Monoclinic MgPb2SnTeS3 from first principles

MgPb2SnTeS3 was modelled from MgPb2SnTe4 (P2/m) by replacing 75% of the Te by S in an ordered pattern.

We optimised the atoms and lattice with plane-wave r2SCAN, keeping the symmetry. For comparison we relaxed it with the hybrid HSE06 and PBEsol.

Computing times, on virtual CPUs of a shared AMD EPYC server
Method | k-points | One run
r2SCAN | 4×6×4 | 82 s on 1 CPU
PBEsol | 4×6×4 | 66 s on 1 CPU
r2SCAN+rVV10 | 4×6×4 | 45 s on 1 CPU
HSE06 | 2×4×2 | 78 s on 1 CPU
One run is the wall time to compute the 8-atom cell from scratch, at fixed geometry with those k-points, plus any analysis of its bands, orbitals and charges, which differs between methods. Semilocal runs correct the energies, forces and stresses of HSE06 for a coarse k-mesh, and a single run's time leaves them out.

Spin-orbit coupling is left out of the properties listed below, though the crystal holds Pb and Te. The formation energy's elemental references include the S8 molecule. The HSE06 k-mesh is coarse, which can put its gap about 0.1 eV off.

data_MgPb2SnTeS3
_symmetry_space_group_name_H-M 'Pm'
_symmetry_Int_Tables_number 6
_cell_length_a 7.393
_cell_length_b 4.104
_cell_length_c 7.545
_cell_angle_alpha 90
_cell_angle_beta 110.63
_cell_angle_gamma 90
loop_
_atom_site_label
_atom_site_fract_x
_atom_site_fract_y
_atom_site_fract_z
Mg1 0.0571 0.5 0.499
Sn1 0.4753 0 0.4947
S1 0.2107 0 0.7094
Te1 0.7662 0 0.2783
S2 0.2554 0.5 0.2887
S3 0.7446 0.5 0.7735
Pb1 0.9908 0 0.9767
Pb2 0.5 0.5 0.9797

Property | r2SCAN | HSE06 | PBEsol
Band gap (eV) | 0.50 | 0.70 | 0.00
Formation energy (eV/atom) | −0.727 | −0.648 | −0.628
Volume per atom (Å³) | 26.78 | 26.74 | 25.52
Bulk modulus (GPa) | n/a | n/a | 46

In r2SCAN the gap is nearly direct; the valence edge is mainly S p and Sn s; the conduction edge is mainly Pb p and Sn p.

At 0 K, r2SCAN finds no imaginary vibration at the zone centre. Its r2SCAN energy of mixing from MgPb2SnTe4 and MgPb2SnS4 in the P2/m structure is +19 meV/atom.